Crystal record: Ca3NdPd4 (P4/mmm)

Ca3NdPd4 was modelled from Ca3LaPd4 (P4/mmm) by replacing La by Nd.

How was it computed?
PBEsol: plane-wave DFT (VASP), gave the structure
HSE06: hybrid DFT (our DFT code), at the PBEsol geometry
MACE-MPA-0: machine-learned potential, relaxed for itself

Computing times, on virtual CPUs of a shared AMD EPYC server
Method | k-points | One run
PBEsol (VASP) | 11×11×3 | not given
r2SCAN (VASP) | 11×11×3 | not given
HSE06 (our DFT code) | 9×9×3 | 17 min on 12 CPUs
MACE-MPA-0 | n/a | under 1 s on 1 CPU
One run is the wall time to compute the 8-atom cell from scratch, at fixed geometry with those k-points, plus any analysis of its bands, orbitals and charges, which differs between methods.

PBEsol: Without U the 4f levels lie too near the Fermi level. HSE06: An open 4f shell can settle in one of several states, which need not be the lowest. HSE06 tends to make a metal's bands too wide and its moments too large, so a GGA is often nearer to measurement. The spins were started parallel, and another order may lie lower.

Where are the atoms?
The crystal is tetragonal (P4/mmm). Its primitive cell in JSON:
{"lattice_angstrom": [[3.4873, 0.0, 0.0], [0.0, 3.4873, 0.0], [0.0, 0.0, 13.9724]], "species": ["Ca", "Ca", "Ca", "Pd", "Pd", "Pd", "Pd", "Nd"], "fractional": [[0.0, 0.0, 0.0], [0.0, 0.0, 0.2463], [0.0, 0.0, 0.7537], [0.5, 0.5, 0.1235], [0.5, 0.5, 0.8765], [0.5, 0.5, 0.3776], [0.5, 0.5, 0.6224], [0.0, 0.0, 0.5]]}

What is known of its stability?
At 0 K, MACE-MPA-0 finds no imaginary vibration in a supercell of 32 atoms.

What does the calculation predict?
Property | PBEsol | HSE06 | MACE-MPA-0
Formation energy (eV/atom) | −0.630 | n/a | −0.714
Spin moment per atom (μB) | 0.43 | 0.11 | n/a
Volume per atom (Å³) | 21.24 | n/a | 22.52
Bulk modulus (GPa) | n/a | n/a | 58

It has no band gap in PBEsol, and the states at the Fermi level are mainly Nd f. It has none in HSE06 either. PBEsol in our DFT code has no result, as its electronic state failed the program's own checks. r2SCAN in our DFT code has no result, as its electronic state failed the program's own checks.